Relaxed structures: ZnIn2S4

One point defect at a time was put into ZnIn2S4: S vacancy (next to 3 In and 1 Zn); In vacancy (4-fold site). The perfect cell has 42 atoms. Its lattice was held, and the atoms relaxed.

A neutral S vacancy (next to 3 In and 1 Zn) in ZnIn2S4 (P63mc), 42-atom cell, relaxed in rev-vdW-DF2 (VASP):
41
Lattice="0 6.7503 0 -5.846 3.3752 0 0 0 24.6206" pbc="T T T"
S -5.79 10.092 1.211
S -2 3.316 1.261
S -3.873 6.822 1.261
In -5.817 5.617 2.253
In -1.928 5.602 2.253
In -3.928 9.017 2.497
S -0.037 2.055 4.705
S -1.799 5.753 4.705
S -3.824 8.957 4.933
In -0.017 4.286 5.961
In -3.722 4.62 5.961
S -1.952 3.559 7.524
S -4.059 6.659 7.524
In -1.339 7.522 7.521
Zn -1.984 3.518 9.948
Zn -4.04 6.708 9.948
S -1.995 7.901 10.318
Zn -5.837 10.119 10.474
S -3.908 4.535 10.752
S -0.037 4.49 10.752
S -1.974 3.362 13.497
S -3.899 6.777 13.497
S -0.053 6.78 13.553
In -3.906 4.522 14.587
In -0.024 4.495 14.587
In -1.997 7.902 14.666
S -3.915 4.507 17.044
S -0.015 4.51 17.044
S -1.973 7.888 17.096
In -0.01 2.265 18.605
In -1.968 5.624 18.605
In -3.919 9.012 18.63
S -1.959 3.387 19.869
S -3.914 6.752 19.869
S -0.024 6.763 19.864
Zn -1.956 3.385 22.486
Zn -3.911 6.75 22.486
Zn -0.018 6.759 22.481
S -3.91 9.006 22.929
S -0.013 2.256 23.003
S -1.962 5.632 23.003

A neutral In vacancy (4-fold site) in ZnIn2S4 (P63mc), 42-atom cell, spin-polarized, relaxed in rev-vdW-DF2 (VASP):
{"group": "P31m", "cell": {"a": 6.75, "c": 24.621}, "sites": [["In", "1a", 0, 0, 0.2376], ["In", "2b", "1/3", "2/3", 0.24], ["In", "2b", "1/3", "2/3", 0.9147], ["In", "3c", 0, 0.6669, 0.4028], ["In", "3c", 0, 0.675, 0.7543], ["S", "1a", 0, 0, 0.0649], ["S", "1a", 0, 0, 0.8143], ["S", "2b", "1/3", "2/3", 0.056], ["S", "2b", "1/3", "2/3", 0.8105], ["S", "3c", 0, 0.2896, 0.9386], ["S", "3c", 0, 0.3335, 0.448], ["S", "3c", 0, 0.336, 0.1872], ["S", "3c", 0, 0.337, 0.6975], ["S", "3c", 0, 0.6665, 0.5701], ["S", "3c", 0, 0.6682, 0.3026], ["Zn", "3c", 0, 0.3324, 0.5994], ["Zn", "3c", 0, 0.3359, 0.0767]]}
